Relaxed structures: Ga2SiTe

A uniaxial stress strained Ga2SiTe along [001]. Positive strain is tensile. The atoms and the rest of the lattice relaxed, so that the only stress is the imposed one.

Ga2SiTe (I-42d), relaxed in PBEsol+D3 (GPAW):
{"group": "I-42d", "cell": {"a": 5.863, "c": 11.786}, "sites": [["Ga", "8d", 0.2034, 0.75, 0.125], ["Si", "4a", 0, 0, 0], ["Te", "4b", 0, 0, 0.5]]}

Ga2SiTe (I-42d), -2% uniaxial strain along [001], relaxed in r2SCAN (our DFT code):
{"group": "I-42d", "cell": {"a": 5.945, "c": 11.592}, "sites": [["Ga", "8d", 0.2005, 0.75, 0.125], ["Si", "4a", 0, 0, 0], ["Te", "4b", 0, 0, 0.5]]}

Ga2SiTe (I-42d), -2% uniaxial strain along [001], relaxed in PBEsol (our DFT code):
{"group": "I-42d", "cell": {"a": 5.92, "c": 11.557}, "sites": [["Ga", "8d", 0.2019, 0.75, 0.125], ["Si", "4a", 0, 0, 0], ["Te", "4b", 0, 0, 0.5]]}

Ga2SiTe (I-42d), -2% uniaxial strain along [001], relaxed in PBEsol+D3 (GPAW):
{"group": "I-42d", "cell": {"a": 5.904, "c": 11.551}, "sites": [["Ga", "8d", 0.2041, 0.75, 0.125], ["Si", "4a", 0, 0, 0], ["Te", "4b", 0, 0, 0.5]]}

Ga2SiTe (I-42d), -1% uniaxial strain along [001], relaxed in r2SCAN (our DFT code):
{"group": "I-42d", "cell": {"a": 5.926, "c": 11.71}, "sites": [["Ga", "8d", 0.2001, 0.75, 0.125], ["Si", "4a", 0, 0, 0], ["Te", "4b", 0, 0, 0.5]]}

Ga2SiTe (I-42d), -1% uniaxial strain along [001], relaxed in PBEsol (our DFT code):
{"group": "I-42d", "cell": {"a": 5.901, "c": 11.675}, "sites": [["Ga", "8d", 0.2015, 0.75, 0.125], ["Si", "4a", 0, 0, 0], ["Te", "4b", 0, 0, 0.5]]}

Ga2SiTe (I-42d), -1% uniaxial strain along [001], relaxed in PBEsol+D3 (GPAW):
{"group": "I-42d", "cell": {"a": 5.883, "c": 11.668}, "sites": [["Ga", "8d", 0.2038, 0.75, 0.125], ["Si", "4a", 0, 0, 0], ["Te", "4b", 0, 0, 0.5]]}

Ga2SiTe (I-42d), +1% uniaxial strain along [001], relaxed in r2SCAN (our DFT code):
{"group": "I-42d", "cell": {"a": 5.89, "c": 11.947}, "sites": [["Ga", "8d", 0.1994, 0.75, 0.125], ["Si", "4a", 0, 0, 0], ["Te", "4b", 0, 0, 0.5]]}

Ga2SiTe (I-42d), +1% uniaxial strain along [001], relaxed in PBEsol (our DFT code):
{"group": "I-42d", "cell": {"a": 5.863, "c": 11.911}, "sites": [["Ga", "8d", 0.2008, 0.75, 0.125], ["Si", "4a", 0, 0, 0], ["Te", "4b", 0, 0, 0.5]]}

Ga2SiTe (I-42d), +1% uniaxial strain along [001], relaxed in PBEsol+D3 (GPAW):
{"group": "I-42d", "cell": {"a": 5.844, "c": 11.904}, "sites": [["Ga", "8d", 0.203, 0.75, 0.125], ["Si", "4a", 0, 0, 0], ["Te", "4b", 0, 0, 0.5]]}

Ga2SiTe (I-42d), +2% uniaxial strain along [001], relaxed in r2SCAN (our DFT code):
{"group": "I-42d", "cell": {"a": 5.873, "c": 12.065}, "sites": [["Ga", "8d", 0.1991, 0.75, 0.125], ["Si", "4a", 0, 0, 0], ["Te", "4b", 0, 0, 0.5]]}

Ga2SiTe (I-42d), +2% uniaxial strain along [001], relaxed in PBEsol (our DFT code):
{"group": "I-42d", "cell": {"a": 5.846, "c": 12.029}, "sites": [["Ga", "8d", 0.2004, 0.75, 0.125], ["Si", "4a", 0, 0, 0], ["Te", "4b", 0, 0, 0.5]]}

Ga2SiTe (I-42d), +2% uniaxial strain along [001], relaxed in PBEsol+D3 (GPAW):
{"group": "I-42d", "cell": {"a": 5.826, "c": 12.022}, "sites": [["Ga", "8d", 0.2027, 0.75, 0.125], ["Si", "4a", 0, 0, 0], ["Te", "4b", 0, 0, 0.5]]}

Ga2SiTe (I-42d), +2% uniaxial strain along [001], other dimensions held, relaxed in r2SCAN (our DFT code):
{"group": "I-42d", "cell": {"a": 5.908, "c": 12.065}, "sites": [["Ga", "8d", 0.1989, 0.75, 0.125], ["Si", "4a", 0, 0, 0], ["Te", "4b", 0, 0, 0.5]]}

Ga2SiTe (I-42d), +2% uniaxial strain along [001], other dimensions held, relaxed in PBEsol (our DFT code):
{"group": "I-42d", "cell": {"a": 5.882, "c": 12.029}, "sites": [["Ga", "8d", 0.2003, 0.75, 0.125], ["Si", "4a", 0, 0, 0], ["Te", "4b", 0, 0, 0.5]]}

Ga2SiTe (I-42d), +2% uniaxial strain along [001], other dimensions held, relaxed in PBEsol+D3 (GPAW):
{"group": "I-42d", "cell": {"a": 5.863, "c": 12.022}, "sites": [["Ga", "8d", 0.2026, 0.75, 0.125], ["Si", "4a", 0, 0, 0], ["Te", "4b", 0, 0, 0.5]]}
